Relaxed structures: Mg3Cd2Zn3O8

One point defect at a time was put into Mg3Cd2Zn3O8: Mg vacancy (site 1 of 3); Zn vacancy (site 2 of 3); Zn vacancy (site 3 of 3). The perfect cell has 32 atoms. Its lattice was held, and the atoms relaxed.

A neutral Mg vacancy (site 1 of 3) in Mg3Cd2Zn3O8 (Cm), 32-atom cell, spin-polarized, relaxed in r2SCAN:
31
Lattice="1.4668 -3.32 -5.5491 -1.4668 -3.32 5.5491 -9.6972 1.66 -5.5309" pbc="T T T"
O -5.228 -1.665 -8.304
O -8.536 -3.313 -8.197
Mg -1.151 -3.32 -6.208
O -5.993 -3.325 -5.541
O -5.968 0.005 -5.509
O -9.264 -1.658 -5.421
Zn -4.106 -3.323 -5.058
Cd -7.16 -4.978 -4.846
Cd -7.135 -1.662 -4.842
O -1.055 -3.32 -4.248
O -3.775 -4.972 -3.964
O -3.783 -1.67 -3.965
Zn 0.841 -3.315 -3.738
Mg -1.875 -4.944 -3.507
Mg -1.882 -1.7 -3.51
O -6.699 -1.656 -2.749
O -9.982 -3.324 -2.641
Mg -4.807 -5.005 -2.26
Mg -4.81 -1.638 -2.258
Cd -7.862 -3.323 -2.067
Cd -7.888 0.002 -2.09
O -1.742 -5.15 -1.569
O -1.736 -1.485 -1.574
O -4.691 -3.322 -1.214
O -4.498 -0.001 -1.187
Zn 0.058 -4.956 -0.968
Zn 0.063 -1.68 -0.971
O -10.741 -1.658 0.123
Zn -5.544 -3.319 0.532
O -2.525 -3.324 1.539
Zn -0.639 -3.323 1.791

A neutral Mg vacancy (site 1 of 3) in Mg3Cd2Zn3O8 (Cm), 32-atom cell, spin-polarized, relaxed in PBEsol:
31
Lattice="1.466 -3.3203 -5.5458 -1.466 -3.3203 5.5458 -9.6839 1.6601 -5.5256" pbc="T T T"
O -5.239 -1.672 -8.306
O -8.519 -3.312 -8.187
Cd -6.422 -3.318 -7.626
O -3.032 -3.323 -6.725
Mg -1.137 -3.322 -6.204
O -5.981 -3.326 -5.53
O -5.972 0.006 -5.493
O -9.24 -1.657 -5.417
Zn -4.085 -3.325 -5.047
Cd -7.159 -4.975 -4.847
Cd -7.13 -1.666 -4.842
O -1.044 -3.32 -4.241
O -3.775 -4.977 -3.966
O -3.784 -1.668 -3.967
Zn 0.844 -3.311 -3.732
Mg -1.869 -1.69 -3.508
O -6.711 -1.648 -2.754
O -9.951 -3.323 -2.632
Mg -4.801 -4.996 -2.248
Mg -4.805 -1.649 -2.246
Cd -7.841 -3.323 -2.056
O -1.74 -5.142 -1.563
O -1.729 -1.493 -1.568
O -4.712 -3.323 -1.218
Zn 0.045 -4.952 -0.97
Zn 0.057 -1.68 -0.975
O -10.723 -1.656 0.124
Zn -5.525 -3.32 0.516
O -2.506 -3.325 1.521
Zn -0.64 -3.325 1.787
Mg -3.325 -1.634 2.041

A neutral Zn vacancy (site 2 of 3) in Mg3Cd2Zn3O8 (Cm), 32-atom cell, spin-polarized, relaxed in r2SCAN:
31
Lattice="1.4668 -3.32 -5.5491 -1.4668 -3.32 5.5491 -9.6972 1.66 -5.5309" pbc="T T T"
O -5.278 -1.68 -8.309
O -8.577 -3.173 -8.112
O -8.527 -0.162 -8.081
Mg -1.13 -3.314 -6.223
O -5.975 -3.322 -5.572
O -9.165 -1.653 -5.596
O -9.269 -4.977 -5.416
Zn -4.081 -3.319 -5.056
Cd -7.129 -1.649 -4.867
O -1.067 -3.31 -4.243
O -3.766 -4.948 -3.939
O -3.767 -1.69 -3.943
Zn 0.83 -3.309 -3.749
Mg -1.836 -4.951 -3.438
Mg -1.843 -1.674 -3.444
O -6.725 -1.662 -2.769
Mg -4.855 -4.983 -2.255
Mg -4.834 -1.658 -2.253
Cd -7.892 -3.316 -2.075
Cd -7.951 -0.03 -2.124
O -1.819 -4.979 -1.451
O -1.82 -1.65 -1.457
O -4.485 -3.321 -1.227
O -4.493 0 -1.202
Zn 0.077 -1.645 -0.954
Zn 0.079 -4.984 -0.948
Mg -2.578 -3.316 -0.685
O -7.352 -3.331 0.021
Zn -5.428 -3.317 0.533
Cd -8.57 -1.684 0.68
O -2.838 -3.312 1.246

A neutral Zn vacancy (site 2 of 3) in Mg3Cd2Zn3O8 (Cm), 32-atom cell, spin-polarized, relaxed in PBEsol:
31
Lattice="1.466 -3.3203 -5.5458 -1.466 -3.3203 5.5458 -9.6839 1.6601 -5.5256" pbc="T T T"
O -5.312 -1.714 -8.311
O -8.617 -3.2 -8.137
O -8.475 -0.147 -8.06
Mg -1.112 -3.309 -6.211
O -5.98 -3.339 -5.608
O -9.102 -1.643 -5.574
O -9.228 -4.973 -5.403
Zn -4.09 -3.322 -5.067
Cd -7.07 -1.636 -4.887
O -1.046 -3.296 -4.232
O -3.781 -4.908 -3.921
O -3.796 -1.724 -3.933
Zn 0.856 -3.288 -3.727
Mg -1.824 -4.933 -3.422
Mg -1.858 -1.68 -3.435
O -6.759 -1.662 -2.778
Mg -4.883 -4.991 -2.253
Mg -4.868 -1.652 -2.252
Cd -8.021 -0.053 -2.155
Cd -7.862 -3.332 -2.037
O -1.799 -4.97 -1.432
O -1.796 -1.648 -1.446
O -4.498 -3.32 -1.259
O -4.486 -0.002 -1.198
Zn 0.108 -4.961 -0.929
Zn 0.107 -1.653 -0.949
Mg -2.586 -3.31 -0.695
O -7.224 -3.331 0.052
Zn -5.265 -3.31 0.582
Cd -8.528 -1.713 0.667
O -3.071 -3.306 1.19

A neutral Zn vacancy (site 3 of 3) in Mg3Cd2Zn3O8 (Cm), 32-atom cell, spin-polarized, relaxed in r2SCAN:
31
Lattice="1.4668 -3.32 -5.5491 -1.4668 -3.32 5.5491 -9.6972 1.66 -5.5309" pbc="T T T"
O -5.317 -1.691 -8.34
O -8.639 -3.321 -8.215
Cd -6.525 -3.318 -7.658
O -3.034 -3.313 -6.735
Mg -1.122 -3.316 -6.218
O -5.994 -3.331 -5.579
O -9.225 -4.978 -5.403
O -9.297 -1.658 -5.412
Zn -4.132 -3.309 -5.085
Cd -7.109 -1.628 -4.904
O -1.048 -3.311 -4.242
O -3.742 -4.696 -3.77
Zn 0.851 -3.307 -3.761
O -3.745 -1.929 -3.771
Mg -1.8 -4.954 -3.419
Mg -1.808 -1.672 -3.423
O -6.797 -1.636 -2.789
O -10.064 -3.31 -2.662
Mg -4.951 -5.007 -2.219
Mg -4.959 -1.609 -2.232
Cd -7.913 -3.328 -2.101
O -4.334 -3.304 -1.485
O -1.789 -4.991 -1.431
O -1.78 -1.636 -1.435
Zn 0.103 -4.993 -0.923
Zn 0.116 -1.643 -0.939
Mg -2.54 -3.311 -0.681
O -7.346 -3.381 -0.059
Cd -8.497 -1.76 0.639
O -2.591 -3.315 1.306
Zn -0.667 -3.323 1.796

A neutral Zn vacancy (site 3 of 3) in Mg3Cd2Zn3O8 (Cm), 32-atom cell, spin-polarized, relaxed in PBEsol:
31
Lattice="1.466 -3.3203 -5.5458 -1.466 -3.3203 5.5458 -9.6839 1.6601 -5.5256" pbc="T T T"
O -5.319 -1.686 -8.323
Cd -6.499 -3.318 -7.619
O -3.043 -3.314 -6.706
Mg -1.119 -3.32 -6.211
O -5.967 -0.039 -5.614
O -5.96 -3.323 -5.547
O -9.21 -4.977 -5.398
O -9.264 -1.662 -5.415
Zn -4.073 -3.314 -5.009
Cd -7.108 -1.643 -4.888
O -1.047 -3.319 -4.233
O -3.754 -4.769 -3.804
Zn 0.841 -3.316 -3.757
O -3.747 -1.868 -3.797
Mg -1.832 -4.973 -3.438
Mg -1.824 -1.663 -3.435
O -6.793 -1.633 -2.784
O -10.037 -3.313 -2.664
O -10.055 -0.004 -2.657
Mg -4.917 -5.008 -2.224
Mg -4.925 -1.612 -2.234
Cd -7.912 -3.321 -2.116
O -4.333 -3.306 -1.481
O -1.783 -4.999 -1.44
O -1.768 -1.635 -1.439
Zn 0.098 -4.995 -0.937
Zn 0.117 -1.645 -0.945
Mg -2.547 -3.314 -0.692
Cd -8.509 -1.719 0.66
O -2.557 -3.317 1.298
Zn -0.659 -3.321 1.788
